Crystal record: Rb3TaCO8 (Cm)

Rb3TaCO8 was modelled from Rb3VCO8 (Cm) by replacing V by Ta.

VASP relaxed the cell in HSE06, with PBE PAW potentials (C, O, Rb_sv, Ta_pv), a 520 eV cutoff, Gaussian smearing of 0.02 eV, 25% exact exchange screened at 0.2 1/Å, and energies, forces and stresses corrected to twice the k-points along each axis by r2SCAN's change. A copy was also relaxed with r2SCAN (VASP) and the machine-learned potential PET-MAD-S 1.6.

Computing times, on virtual CPUs of a shared AMD EPYC server
Method | k-points | One run
HSE06 (VASP) | 3×3×3 | 17 min on 16 CPUs
r2SCAN (VASP) | 4×4×5 | 3.8 min on 4 CPUs
SCAN (VASP) | 4×4×5 | 8.3 min on 2 CPUs
mTASK (VASP) | 4×4×5 | 4.7 min on 2 CPUs
DD-r2SCANH (VASP) | 2×2×3 | 4.5 min on 8 CPUs
HSE06+BSE (VASP) | 4×4×5 | 26 min on 16 CPUs
PET-MAD-S 1.6 | n/a | under 1 s on 1 CPU
One run is the wall time to compute the 13-atom cell from scratch, at fixed geometry with those k-points, plus any analysis of its bands, orbitals and charges, which differs between methods. One run of DD-r2SCANH (VASP) leaves out the run for its permittivity. Semilocal runs correct the energies, forces and stresses of HSE06 (VASP) for a coarse k-mesh, and a single run's time leaves them out. The time of a method with +BSE in its name includes its semilocal bands and screening, but not the run whose gap it borrows.

The formation energy's elemental references include diamond-cubic C. The HSE06 k-mesh is coarse, which can put its gap about 0.05 eV off.

Monoclinic, Cm (No. 8), with a = 9.451 Å, b = 9.865 Å, c = 6.071 Å, β = 124.0°
C 2a (0.258, 0, 0.731)
O 2a (0.691, 0, 0.434), 2a (0.359, 0, 0.650), 2a (0.340, 0, 0.993), 2a (0.099, 0, 0.581), 4b (0.212, 0.360, 0.011), 4b (0.075, 0.295, 0.022)
Ta 2a (0.591, 0, 0.083)
Rb 2a (0.987, 0, 0.967), 4b (0.471, 0.216, 0.460)

Ta has 7 O at 1.78 to 2.30 Å; C has 3 O at 1.25 to 1.33 Å.

At 0 K, PET-MAD-S 1.6 finds no imaginary vibration at the zone centre.

Band gap (eV): HSE06 gives 5.79, r2SCAN gives 4.04
Formation energy (eV/atom): HSE06 gives −1.812, r2SCAN gives −1.920
Volume per atom (Å³): HSE06 gives 18.04, r2SCAN gives 17.41, PET-MAD-S 1.6 gives 17.35
Bulk modulus (GPa): PET-MAD-S 1.6 gives 28

The hybrid DD-r2SCANH in the program VASP disagrees on the band gap, giving 8.39 eV. Excitons were added by the Bethe-Salpeter equation (HSE06+BSE, in VASP), on r2SCAN bands moved rigidly to the gap of HSE06. In tests, such excitons' binding energies lay 10 to 90% above those of published calculations. The ions are held still. In a polar crystal their screening weakens the real binding, at times severalfold if it is well under 1 eV. In HSE06+BSE, the lowest direct exciton's binding energy is 3.92 eV. The binding energy counts from the smallest direct gap, and that exciton is dark or weak.